Relaxed structures: La2GaTe

In La2GaTe, every La atom was replaced by Y or Lu. Each began in the structure of La2GaTe, and the atoms and the lattice relaxed within its symmetry.

La2GaTe (R-3m), relaxed in vdW-DF3-opt1 (Quantum ESPRESSO):
{"group": "R-3m", "cell": {"a": 4.317, "c": 23.506}, "sites": [["Ga", "3a", 0, 0, 0], ["La", "6c", 0, 0, 0.2532], ["Te", "3b", 0, 0, 0.5]]}

La2GaTe (R-3m), relaxed in optB88-vdW (CP2K):
{"group": "R-3m", "cell": {"a": 4.387, "c": 23.793}, "sites": [["Ga", "3a", 0, 0, 0], ["La", "6c", 0, 0, 0.2538], ["Te", "3b", 0, 0, 0.5]]}

Y2GaTe (R-3m), relaxed in vdW-DF3-opt1 (Quantum ESPRESSO):
{"group": "R-3m", "cell": {"a": 4.057, "c": 22.386}, "sites": [["Ga", "3a", 0, 0, 0], ["Te", "3b", 0, 0, 0.5], ["Y", "6c", 0, 0, 0.2551]]}

Y2GaTe (R-3m), relaxed in WC (GPAW):
{"group": "R-3m", "cell": {"a": 4.042, "c": 22.395}, "sites": [["Ga", "3a", 0, 0, 0], ["Te", "3b", 0, 0, 0.5], ["Y", "6c", 0, 0, 0.2545]]}

Y2GaTe (R-3m), relaxed in optB88-vdW (CP2K):
{"group": "R-3m", "cell": {"a": 4.118, "c": 22.575}, "sites": [["Ga", "3a", 0, 0, 0], ["Te", "3b", 0, 0, 0.5], ["Y", "6c", 0, 0, 0.2558]]}

Lu2GaTe (R-3m), relaxed in PBEsol (our DFT code):
{"group": "R-3m", "cell": {"a": 3.945, "c": 22.006}, "sites": [["Ga", "3a", 0, 0, 0], ["Lu", "6c", 0, 0, 0.2558], ["Te", "3b", 0, 0, 0.5]]}

Lu2GaTe (R-3m), relaxed in WC (GPAW):
{"group": "R-3m", "cell": {"a": 3.95, "c": 22.025}, "sites": [["Ga", "3a", 0, 0, 0], ["Lu", "6c", 0, 0, 0.2557], ["Te", "3b", 0, 0, 0.5]]}

Lu2GaTe (R-3m), relaxed in optB88-vdW (CP2K):
{"group": "R-3m", "cell": {"a": 4.026, "c": 22.173}, "sites": [["Ga", "3a", 0, 0, 0], ["Lu", "6c", 0, 0, 0.2564], ["Te", "3b", 0, 0, 0.5]]}

Y2GaTe (R-3m), held on the lattice of La2GaTe, relaxed in r2SCAN (our DFT code):
{"group": "R-3m", "cell": {"a": 4.381, "c": 23.83}, "sites": [["Ga", "3a", 0, 0, 0], ["Te", "3b", 0, 0, 0.5], ["Y", "6c", 0, 0, 0.2572]]}

Y2GaTe (R-3m), held on the lattice of La2GaTe, relaxed in PBEsol (our DFT code):
{"group": "R-3m", "cell": {"a": 4.301, "c": 23.457}, "sites": [["Ga", "3a", 0, 0, 0], ["Te", "3b", 0, 0, 0.5], ["Y", "6c", 0, 0, 0.2555]]}

Y2GaTe (R-3m), held on the lattice of La2GaTe, relaxed in WC (GPAW):
{"group": "R-3m", "cell": {"a": 4.311, "c": 23.397}, "sites": [["Ga", "3a", 0, 0, 0], ["Te", "3b", 0, 0, 0.5], ["Y", "6c", 0, 0, 0.2554]]}

Y2GaTe (R-3m), held on the lattice of La2GaTe, relaxed in optB88-vdW (CP2K):
{"group": "R-3m", "cell": {"a": 4.387, "c": 23.792}, "sites": [["Ga", "3a", 0, 0, 0], ["Te", "3b", 0, 0, 0.5], ["Y", "6c", 0, 0, 0.257]]}
